Relaxed structures: PtAg

Films of PtAg with (10-11) faces were cut to different thicknesses. Each has the bulk's composition, and bare surfaces. Indices refer to the conventional cell of the ordered crystal (R-3m). On the cubic axes of the simpler crystal in which Ag and Pt aren't told apart, (10-11) is of the type {533}. The in-plane lattice was held at the bulk's, and all atoms relaxed.

The (10-11) surface of PtAg (R-3m), 4.8 Å film, relaxed in r2SCAN:
8
Lattice="9.6015 0.0073 0 -0.4091 2.7654 0 0 0 17.197" pbc="T T F"
Ag 1.991 0.295 6.949
Pt 4.114 2.022 7.231
Pt 6.481 0.959 7.741
Ag 8.593 2.684 7.754
Ag 1.012 1.563 9.443
Pt 3.532 0.523 9.456
Pt 5.49 2.225 9.966
Ag 8.023 1.187 10.248

The (10-11) surface of PtAg (R-3m), 4.8 Å film, relaxed in PBEsol:
8
Lattice="9.4903 0 0 -0.4064 2.7475 0 0 0 17.197" pbc="T T F"
Ag 1.597 0.236 6.731
Pt 3.671 1.947 7.221
Pt 6.084 0.9 7.651
Ag 8.239 2.623 7.997
Ag 1.251 1.589 9.2
Pt 3.812 0.564 9.546
Pt 5.819 2.265 9.976
Ag 8.3 1.228 10.466

The (10-11) surface of PtAg (R-3m), 7.2 Å film, relaxed in r2SCAN:
12
Lattice="9.6015 0.0073 0 -0.4091 2.7654 0 0 0 19.5936" pbc="T T F"
Ag 1.615 0.239 6.507
Pt 3.688 1.959 7.242
Pt 6.103 0.903 7.758
Ag 8.323 2.644 7.964
Ag 1.275 1.602 8.957
Pt 3.819 0.565 9.577
Pt 6.196 2.33 10.017
Ag 8.739 1.293 10.637
Ag 1.692 0.25 11.63
Pt 3.912 1.992 11.835
Pt 6.327 0.936 12.352
Ag 8.399 2.655 13.086

The (10-11) surface of PtAg (R-3m), 7.2 Å film, relaxed in PBEsol:
12
Lattice="9.4903 0 0 -0.4064 2.7475 0 0 0 19.5936" pbc="T T F"
Ag 1.575 0.233 6.549
Pt 3.634 1.941 7.252
Pt 6.037 0.893 7.735
Ag 8.227 2.621 8.013
Ag 1.277 1.593 8.975
Pt 3.81 0.564 9.585
Pt 6.087 2.304 10.009
Ag 8.62 1.275 10.618
Ag 1.67 0.247 11.58
Pt 3.86 1.975 11.858
Pt 6.263 0.926 12.342
Ag 8.322 2.635 13.044
